Crystal record: ZrTiS2 (Pmma)

ZrTiS2 was built from TiS (P63/mmc) by making a 1 + 1 superlattice of Ti and Zr (10-10) planes.

The geometry is from r2SCAN (VASP, 450 eV cutoff) under symmetry constraints. Values from PBEsol (VASP) and the machine-learned potential PET-MAD-S 1.6 follow a separate relaxation.

Computing times, on virtual CPUs of a shared AMD EPYC server
Method | k-points | One run
r2SCAN (VASP) | 11×6×6 | not given
r2SCAN (GPAW) | 11×6×6 | 4.6 min on 8 CPUs
PBEsol (VASP) | 11×6×6 | not given
OFR2 (VASP) | 11×6×6 | not given
rSCAN (VASP) | 11×6×6 | not given
PET-MAD-S 1.6 | n/a | under 1 s on 1 CPU
PBEsol+DMFT (w2dynamics) | 10×6×6 | not given
One run is the wall time to compute the 8-atom cell from scratch, at fixed geometry with those k-points, plus any analysis of its bands, orbitals and charges, which differs between methods. DMFT's k-points and times are for primitive cells, which can have fewer atoms, and one run covers its bands and all the iterations of its loop.

The formation energy's elemental references include the S8 molecule. The density of states is a broadened average over interpolated bands, and can be 20% or more from the value at the Fermi level itself.

Property | r2SCAN | PBEsol | PET-MAD-S 1.6
Formation energy (eV/atom) | −1.651 | −1.636 | −1.676
Volume per atom (Å³) | 16.34 | 15.76 | 16.48
Bulk modulus (GPa) | n/a | n/a | 124
Density of states within 0.4 eV of E_F (states/eV per atom) | 0.51 | 0.48 | n/a

It has no band gap in r2SCAN, and the states at the Fermi level are mainly Ti d and Zr d. The tight-binding model GFN1-xTB has no result, as it failed a test of convergence. Dynamical mean-field theory (PBEsol+DMFT in w2dynamics; U = 3.7 eV and J = 0.57 eV on Ti d; a static U of 3 eV on S p) describes the paramagnet at 600 K. Such results depend on U and J, and some true Mott insulators stay metals. The paramagnet is a Fermi liquid. It has a mass enhancement of 1.2 and no large unscreened d moment.

At 0 K, PET-MAD-S 1.6 finds it unstable, with imaginary vibration at the zone centre (down to 25i cm⁻¹).

data_ZrTiS2
_symmetry_space_group_name_H-M 'Pmma'
_symmetry_Int_Tables_number 51
_cell_length_a 6.761
_cell_length_b 3.336
_cell_length_c 5.795
_cell_angle_alpha 90
_cell_angle_beta 90
_cell_angle_gamma 90
loop_
_atom_site_label
_atom_site_fract_x
_atom_site_fract_y
_atom_site_fract_z
S1 0.75 0.5 0.1815
S2 0.25 0 0.3444
Zr1 0 0 0
Ti1 0 0.5 0.5